Crystal record: Y2Hf3TiRh6 (I4mm)

Y2Hf3TiRh6 was built from YHf2Rh3 (P4/mmm) by replacing 25% of the Hf by Ti in an ordered pattern.

Method
r2SCAN: meta-GGA DFT (VASP), gave the structure
PBEsol: plane-wave DFT (VASP), relaxed for itself
SevenNet-0: machine-learned potential, relaxed for itself

Computing times, on virtual CPUs of a shared AMD EPYC server
Method | k-points | One run
r2SCAN (VASP) | 7×7×7 | 2.1 min on 16 CPUs
PBEsol (VASP) | 7×7×7 | 2.9 min on 4 CPUs
SevenNet-0 | n/a | under 1 s on 1 CPU
One run is the wall time to compute the 12-atom cell from scratch, at fixed geometry with those k-points, plus any analysis of its bands, orbitals and charges, which differs between methods.

The density of states is a broadened average over interpolated bands, and can be 20% or more from the value at the Fermi level itself.

Structure
The crystal is tetragonal (I4mm). Its primitive cell in extended XYZ format, in Å:
12
Lattice="-3.1989 3.1989 0 -3.1989 -3.1989 0 3.1989 0 10.4508" pbc="T T T"
Y 0 0 0.01
Y -3.199 0 0.023
Rh -1.599 -1.599 5.195
Rh -1.599 1.599 5.195
Rh -1.599 -1.599 2.146
Rh -1.599 1.599 2.146
Rh -1.599 -1.599 8.363
Rh -1.599 1.599 8.363
Ti 0 0 3.508
Hf -3.199 0 3.562
Hf 0 0 6.857
Hf -3.199 0 6.886

Stability
At 0 K, SevenNet-0 finds it unstable, with imaginary vibration at the zone centre (down to 29i cm⁻¹). Its r2SCAN energy of mixing from YHf2Rh3 and YTi2Rh3 in the P4/mmm structure is +8 meV/atom.

Properties
Property | Method and value
Formation energy (eV/atom) | r2SCAN gives −0.910, PBEsol gives −0.827, SevenNet-0 gives −0.883
Volume per atom (Å³) | r2SCAN gives 17.82, PBEsol gives 17.36, SevenNet-0 gives 18.21
Density of states within 0.4 eV of E_F (states/eV per atom) | r2SCAN gives 0.69, PBEsol gives 0.79

It has no band gap in r2SCAN.